Trigonal Ti2PbBiO6 from first principles

The starting structure is that of BiFeO3 (R3c), with half of the Bi replaced by Ti and Fe replaced by equal parts of Pb and Ti in one ordered arrangement.

Structure relaxed by rVV10 in a DFT program.

Computing times, on virtual CPUs of a shared Intel Xeon (Granite Rapids) server
Method | k-points | One run
rVV10 | 7×7×7 | 2.6 min on 1 CPU
r2SCAN | 7×7×7 | 67 s on 1 CPU
One run is the wall time to compute the 10-atom cell from scratch, at fixed geometry with those k-points, plus any analysis of its bands, orbitals and charges, which differs between methods.

The density of states is a broadened average over interpolated bands, and can be 20% or more from the value at the Fermi level itself. The geometry comes from the rVV10 functional, which tends to make lattice constants too large, by up to about 3%.

data_Ti2PbBiO6
_symmetry_space_group_name_H-M 'R3'
_symmetry_Int_Tables_number 146
_cell_length_a 5.217
_cell_length_b 5.217
_cell_length_c 19.296
_cell_angle_alpha 90
_cell_angle_beta 90
_cell_angle_gamma 120
loop_
_atom_site_label
_atom_site_fract_x
_atom_site_fract_y
_atom_site_fract_z
O1 0.3348 0.3106 0.2436
O2 0.0425 0.3358 0.0237
Ti1 0 0 0.2993
Ti2 0 0 0.9722
Pb1 0 0 0.7567
Bi1 0 0 0.5158

Formation energy (eV/atom): rVV10 gives −2.341
Volume per atom (Å³): rVV10 gives 15.16
Density of states at E_F (states/eV per atom): rVV10 gives 0.33

It has no band gap in rVV10, and the states at the Fermi level are mainly Ti d, Bi p and Pb p.